Relaxed structures: W4IrRhAl6

In W4IrRhAl6, every Ir atom was replaced by Co, Ni, Ru or Ag. Each began in the structure of W4IrRhAl6, and the atoms and the lattice relaxed within its symmetry.

W4CoRhAl6 (P-3m1), relaxed in PBEsol (VASP):
{"group": "P-3m1", "cell": {"a": 5.014, "c": 7.62}, "sites": [["Al", "6i", 0.1695, 0.3389, 0.7432], ["Co", "1b", 0, 0, 0.5], ["Rh", "1a", 0, 0, 0], ["W", "2d", "1/3", "2/3", 0.0717], ["W", "2d", "1/3", "2/3", 0.4277]]}

W4NiRhAl6 (P-3m1), relaxed in PBEsol (VASP):
{"group": "P-3m1", "cell": {"a": 5.022, "c": 7.621}, "sites": [["Al", "6i", 0.1702, 0.3404, 0.7454], ["Ni", "1b", 0, 0, 0.5], ["Rh", "1a", 0, 0, 0], ["W", "2d", "1/3", "2/3", 0.0725], ["W", "2d", "1/3", "2/3", 0.43]]}

W4RuRhAl6 (P-3m1), relaxed in PBEsol (VASP):
{"group": "P-3m1", "cell": {"a": 5.059, "c": 7.692}, "sites": [["Al", "6i", 0.1711, 0.3421, 0.7498], ["Rh", "1a", 0, 0, 0], ["Ru", "1b", 0, 0, 0.5], ["W", "2d", "1/3", "2/3", 0.0725], ["W", "2d", "1/3", "2/3", 0.4254]]}

W4AgRhAl6 (P-3m1), relaxed in PBEsol (VASP):
{"group": "P-3m1", "cell": {"a": 5.084, "c": 7.746}, "sites": [["Ag", "1b", 0, 0, 0.5], ["Al", "6i", 0.1731, 0.3462, 0.7577], ["Rh", "1a", 0, 0, 0], ["W", "2d", "1/3", "2/3", 0.0723], ["W", "2d", "1/3", "2/3", 0.4312]]}
